Relaxed structures: Gd2CoAl4Ge2

Films of Gd2CoAl4Ge2 were cut with (001) or (101) faces. Each has the bulk's composition, and bare surfaces. The in-plane lattice was held at the bulk's, and all atoms relaxed.

Gd2CoAl4Ge2 (I4/mmm), spin-polarized, relaxed in r2SCAN:
{"group": "I4/mmm", "cell": {"a": 4.133, "c": 19.543}, "sites": [["Al", "8g", 0, 0.5, 0.065], ["Co", "2a", 0, 0, 0], ["Gd", "4e", 0, 0, 0.1838], ["Ge", "4e", 0, 0, 0.3389]]}

The (001) surface of Gd2CoAl4Ge2 (I4/mmm), 9.7 Å film, spin-polarized, relaxed in PBEsol:
9
Lattice="4.1036 0 0 0 4.1036 0 0 0 20.1491" pbc="T T F"
Gd 2.052 2.052 6.599
Ge 0 0 6.911
Al 2.052 0 8.803
Al 0 2.052 8.803
Co 2.052 2.052 10.075
Al 2.052 0 11.346
Al 0 2.052 11.346
Ge 0 0 13.238
Gd 2.052 2.052 13.55

The (001) surface of Gd2CoAl4Ge2 (I4/mmm), 9.7 Å film, spin-polarized, relaxed in r2SCAN:
9
Lattice="4.1325 0 0 0 4.1325 0 0 0 20.1491" pbc="T T F"
Gd 2.066 2.066 6.6
Ge 0 0 6.891
Al 2.066 0 8.809
Al 0 2.066 8.809
Co 2.066 2.066 10.075
Al 2.066 0 11.341
Al 0 2.066 11.341
Ge 0 0 13.258
Gd 2.066 2.066 13.549

The (101) surface of Gd2CoAl4Ge2 (I4/mmm), 8.0 Å film, spin-polarized, relaxed in PBEsol:
18
Lattice="4.1036 0 0 -2.0518 9.9329 0 0 0 20.5025" pbc="T T F"
Al 0 0.844 6.671
Ge 2.052 2.501 6.834
Gd 2.052 5.591 7.474
Al 0 7.89 7.816
Co 2.052 9.101 8.29
Al 2.052 0.432 8.555
Gd 0 2.698 9.057
Ge 0 5.598 9.528
Al 2.052 7.406 9.953
Al 2.052 9.917 10.549
Ge 2.052 1.792 10.975
Gd 2.052 4.693 11.446
Al 0 6.958 11.948
Co 2.052 8.222 12.212
Al 0 9.434 12.687
Gd 0 1.799 13.029
Ge 0 4.89 13.668
Al 2.052 6.546 13.832

The (101) surface of Gd2CoAl4Ge2 (I4/mmm), 8.0 Å film, spin-polarized, relaxed in r2SCAN:
18
Lattice="4.1325 0 0 -2.0663 9.9891 0 0 0 20.5025" pbc="T T F"
Al 0 0.852 6.658
Ge 2.066 2.504 6.792
Gd 2.066 5.64 7.466
Al 0 7.965 7.867
Co 2.066 9.144 8.273
Al 2.066 0.448 8.511
Gd 0 2.725 9.056
Ge 0 5.681 9.531
Al 2.066 7.467 9.972
Al 2.066 9.955 10.53
Ge 2.066 1.751 10.972
Gd 2.066 4.708 11.446
Al 0 6.984 11.992
Co 2.066 8.278 12.23
Al 0 9.457 12.635
Gd 0 1.793 13.037
Ge 0 4.928 13.71
Al 2.066 6.58 13.844
